Relaxed structures: In3Ga5Sb8

One point defect at a time was put into In3Ga5Sb8: In vacancy (site 3 of 3); Sb vacancy (site 8 of 8). The perfect cell has 48 atoms. Its lattice was held, and the atoms relaxed.

In3Ga5Sb8 (P3m1), relaxed in r2SCAN+D4:
{"group": "P3m1", "cell": {"a": 4.415, "c": 29.225}, "sites": [["Ga", "1a", 0, 0, 0.1203], ["Ga", "1a", 0, 0, 0.6267], ["Ga", "1b", "1/3", "2/3", 0.5064], ["Ga", "1b", "1/3", "2/3", 0.7466], ["Ga", "1b", "1/3", "2/3", 0.9999], ["In", "1a", 0, 0, 0.381], ["In", "1a", 0, 0, 0.8742], ["In", "1b", "1/3", "2/3", 0.248], ["Sb", "1a", 0, 0, 0.211], ["Sb", "1a", 0, 0, 0.4775], ["Sb", "1a", 0, 0, 0.7178], ["Sb", "1a", 0, 0, 0.9708], ["Sb", "1b", "1/3", "2/3", 0.0911], ["Sb", "1b", "1/3", "2/3", 0.344], ["Sb", "1b", "1/3", "2/3", 0.5975], ["Sb", "1b", "1/3", "2/3", 0.8373]]}

A neutral In vacancy (site 3 of 3) in In3Ga5Sb8 (P3m1), 48-atom cell, spin-polarized, relaxed in r2SCAN:
{"group": "P31m", "cell": {"a": 7.68, "c": 29.349}, "sites": [["Ga", "1a", 0, 0, 0.1178], ["Ga", "1a", 0, 0, 0.627], ["Ga", "2b", "1/3", "2/3", 0.1174], ["Ga", "2b", "1/3", "2/3", 0.6312], ["Ga", "3c", 0, 0.6651, 0.5083], ["Ga", "3c", 0, 0.6727, 0.9953], ["Ga", "3c", 0, 0.674, 0.7524], ["In", "1a", 0, 0, 0.3819], ["In", "2b", "1/3", "2/3", 0.3811], ["In", "2b", "1/3", "2/3", 0.8685], ["In", "3c", 0, 0.6667, 0.2469], ["Sb", "1a", 0, 0, 0.2093], ["Sb", "1a", 0, 0, 0.4789], ["Sb", "1a", 0, 0, 0.7174], ["Sb", "1a", 0, 0, 0.962], ["Sb", "2b", "1/3", "2/3", 0.2091], ["Sb", "2b", "1/3", "2/3", 0.478], ["Sb", "2b", "1/3", "2/3", 0.723], ["Sb", "2b", "1/3", "2/3", 0.9674], ["Sb", "3c", 0, 0.6646, 0.5996], ["Sb", "3c", 0, 0.6673, 0.3436], ["Sb", "3c", 0, 0.6676, 0.0879], ["Sb", "3c", 0, 0.7319, 0.8425]]}

A neutral In vacancy (site 3 of 3) in In3Ga5Sb8 (P3m1), 48-atom cell, spin-polarized, relaxed in PBEsol:
{"group": "P31m", "cell": {"a": 7.653, "c": 29.151}, "sites": [["Ga", "1a", 0, 0, 0.3727], ["Ga", "1a", 0, 0, 0.8826], ["Ga", "2b", "1/3", "2/3", 0.3674], ["Ga", "2b", "1/3", "2/3", 0.884], ["Ga", "3c", 0, 0.323, 0.0062], ["Ga", "3c", 0, 0.3244, 0.2461], ["Ga", "3c", 0, 0.335, 0.4914], ["In", "1a", 0, 0, 0.6181], ["In", "2b", "1/3", "2/3", 0.132], ["In", "2b", "1/3", "2/3", 0.6188], ["In", "3c", 0, 0.3341, 0.7535], ["Sb", "1a", 0, 0, 0.0434], ["Sb", "1a", 0, 0, 0.2821], ["Sb", "1a", 0, 0, 0.5208], ["Sb", "1a", 0, 0, 0.7908], ["Sb", "2b", "1/3", "2/3", 0.0331], ["Sb", "2b", "1/3", "2/3", 0.2752], ["Sb", "2b", "1/3", "2/3", 0.5217], ["Sb", "2b", "1/3", "2/3", 0.7918], ["Sb", "3c", 0, 0.2593, 0.1556], ["Sb", "3c", 0, 0.3313, 0.9133], ["Sb", "3c", 0, 0.3328, 0.6565], ["Sb", "3c", 0, 0.3361, 0.3996]]}

A neutral In vacancy (site 3 of 3) in In3Ga5Sb8 (P3m1), 48-atom cell, spin-polarized, relaxed in r2SCAN+D4:
{"group": "P31m", "cell": {"a": 7.646, "c": 29.225}, "sites": [["Ga", "1a", 0, 0, 0.3729], ["Ga", "1a", 0, 0, 0.8822], ["Ga", "2b", "1/3", "2/3", 0.3685], ["Ga", "2b", "1/3", "2/3", 0.8831], ["Ga", "3c", 0, 0.3256, 0.2474], ["Ga", "3c", 0, 0.3265, 0.0051], ["Ga", "3c", 0, 0.3348, 0.4915], ["In", "1a", 0, 0, 0.6181], ["In", "2b", "1/3", "2/3", 0.1315], ["In", "2b", "1/3", "2/3", 0.6187], ["In", "3c", 0, 0.3338, 0.7532], ["Sb", "1a", 0, 0, 0.0392], ["Sb", "1a", 0, 0, 0.2825], ["Sb", "1a", 0, 0, 0.521], ["Sb", "1a", 0, 0, 0.7908], ["Sb", "2b", "1/3", "2/3", 0.0327], ["Sb", "2b", "1/3", "2/3", 0.2766], ["Sb", "2b", "1/3", "2/3", 0.5218], ["Sb", "2b", "1/3", "2/3", 0.7914], ["Sb", "3c", 0, 0.2662, 0.1571], ["Sb", "3c", 0, 0.3319, 0.9124], ["Sb", "3c", 0, 0.3329, 0.6565], ["Sb", "3c", 0, 0.3355, 0.4001]]}

A neutral Sb vacancy (site 8 of 8) in In3Ga5Sb8 (P3m1), 48-atom cell, relaxed in r2SCAN:
{"group": "P31m", "cell": {"a": 7.68, "c": 29.349}, "sites": [["Ga", "1a", 0, 0, 0.0006], ["Ga", "1a", 0, 0, 0.5083], ["Ga", "1a", 0, 0, 0.7342], ["Ga", "2b", "1/3", "2/3", 0.5083], ["Ga", "2b", "1/3", "2/3", 0.7549], ["Ga", "2b", "1/3", "2/3", 0.9944], ["Ga", "3c", 0, 0.3336, 0.6294], ["Ga", "3c", 0, 0.336, 0.1184], ["In", "1a", 0, 0, 0.2468], ["In", "2b", "1/3", "2/3", 0.248], ["In", "3c", 0, 0.2568, 0.8676], ["In", "3c", 0, 0.3326, 0.3817], ["Sb", "1a", 0, 0, 0.0914], ["Sb", "1a", 0, 0, 0.3438], ["Sb", "1a", 0, 0, 0.6], ["Sb", "2b", "1/3", "2/3", 0.0874], ["Sb", "2b", "1/3", "2/3", 0.3446], ["Sb", "2b", "1/3", "2/3", 0.6], ["Sb", "2b", "1/3", "2/3", 0.8448], ["Sb", "3c", 0, 0.3256, 0.9666], ["Sb", "3c", 0, 0.3333, 0.4788], ["Sb", "3c", 0, 0.335, 0.21], ["Sb", "3c", 0, 0.3415, 0.7215]]}

A neutral Sb vacancy (site 8 of 8) in In3Ga5Sb8 (P3m1), 48-atom cell, relaxed in PBEsol:
{"group": "P31m", "cell": {"a": 7.653, "c": 29.151}, "sites": [["Ga", "1a", 0, 0, 0.0003], ["Ga", "1a", 0, 0, 0.2594], ["Ga", "1a", 0, 0, 0.4912], ["Ga", "2b", "1/3", "2/3", 0.0078], ["Ga", "2b", "1/3", "2/3", 0.2441], ["Ga", "2b", "1/3", "2/3", 0.491], ["Ga", "3c", 0, 0.6631, 0.8828], ["Ga", "3c", 0, 0.6677, 0.3693], ["In", "1a", 0, 0, 0.7537], ["In", "2b", "1/3", "2/3", 0.7522], ["In", "3c", 0, 0.6676, 0.6179], ["In", "3c", 0, 0.747, 0.1346], ["Sb", "1a", 0, 0, 0.3993], ["Sb", "1a", 0, 0, 0.6563], ["Sb", "1a", 0, 0, 0.9092], ["Sb", "2b", "1/3", "2/3", 0.1538], ["Sb", "2b", "1/3", "2/3", 0.3988], ["Sb", "2b", "1/3", "2/3", 0.6554], ["Sb", "2b", "1/3", "2/3", 0.9142], ["Sb", "3c", 0, 0.6596, 0.2769], ["Sb", "3c", 0, 0.6646, 0.7907], ["Sb", "3c", 0, 0.6666, 0.5206], ["Sb", "3c", 0, 0.6758, 0.0353]]}

A neutral Sb vacancy (site 8 of 8) in In3Ga5Sb8 (P3m1), 48-atom cell, relaxed in r2SCAN+D4:
{"group": "P31m", "cell": {"a": 7.646, "c": 29.225}, "sites": [["Ga", "1a", 0, 0, 0.2642], ["Ga", "1a", 0, 0, 0.4913], ["Ga", "1a", 0, 0, 0.9998], ["Ga", "2b", "1/3", "2/3", 0.0064], ["Ga", "2b", "1/3", "2/3", 0.2448], ["Ga", "2b", "1/3", "2/3", 0.4912], ["Ga", "3c", 0, 0.6637, 0.8821], ["Ga", "3c", 0, 0.6668, 0.3702], ["In", "1a", 0, 0, 0.7533], ["In", "2b", "1/3", "2/3", 0.7519], ["In", "3c", 0, 0.6675, 0.6179], ["In", "3c", 0, 0.7457, 0.1333], ["Sb", "1a", 0, 0, 0.3996], ["Sb", "1a", 0, 0, 0.6562], ["Sb", "1a", 0, 0, 0.9089], ["Sb", "2b", "1/3", "2/3", 0.1548], ["Sb", "2b", "1/3", "2/3", 0.3995], ["Sb", "2b", "1/3", "2/3", 0.6554], ["Sb", "2b", "1/3", "2/3", 0.9132], ["Sb", "3c", 0, 0.6586, 0.2781], ["Sb", "3c", 0, 0.6648, 0.7904], ["Sb", "3c", 0, 0.6667, 0.5208], ["Sb", "3c", 0, 0.6748, 0.0342]]}
